Relaxed structures: PtNi3GeSi3

In PtNi3GeSi3, every Pt atom was replaced by Pd or Ir. Each began in the structure of PtNi3GeSi3, and the atoms and the lattice relaxed within its symmetry.

PdNi3GeSi3 (Pm), relaxed in r2SCAN (VASP):
{"group": "Pm", "cell": {"a": 5.299, "b": 3.373, "c": 5.821, "beta": 90.48}, "sites": [["Ge", "1a", 0.1637, 0, 0.4258], ["Ni", "1a", 0.0081, 0, 0.8122], ["Ni", "1a", 0.5066, 0, 0.7018], ["Ni", "1b", 0.9933, 0.5, 0.1756], ["Pd", "1b", 0.5048, 0.5, 0.3082], ["Si", "1a", 0.6934, 0, 0.0647], ["Si", "1b", 0.3123, 0.5, 0.9107], ["Si", "1b", 0.8177, 0.5, 0.601]]}

PdNi3GeSi3 (Pm), relaxed in PBEsol (VASP):
{"group": "Pm", "cell": {"a": 5.284, "b": 3.38, "c": 5.759, "beta": 90.47}, "sites": [["Ge", "1a", 0.1633, 0, 0.4225], ["Ni", "1a", 0.0104, 0, 0.8138], ["Ni", "1a", 0.5081, 0, 0.6991], ["Ni", "1b", 0.9916, 0.5, 0.1738], ["Pd", "1b", 0.5031, 0.5, 0.3105], ["Si", "1a", 0.6927, 0, 0.0675], ["Si", "1b", 0.3135, 0.5, 0.9083], ["Si", "1b", 0.8173, 0.5, 0.6046]]}

IrNi3GeSi3 (Pm), relaxed in r2SCAN (VASP):
{"group": "Pm", "cell": {"a": 5.246, "b": 3.385, "c": 5.828, "beta": 90.28}, "sites": [["Ge", "1a", 0.1724, 0, 0.4234], ["Ir", "1b", 0.5047, 0.5, 0.3049], ["Ni", "1a", 0.0049, 0, 0.8093], ["Ni", "1a", 0.5062, 0, 0.7016], ["Ni", "1b", 0.9945, 0.5, 0.1798], ["Si", "1a", 0.6854, 0, 0.0689], ["Si", "1b", 0.3173, 0.5, 0.9159], ["Si", "1b", 0.8146, 0.5, 0.5961]]}
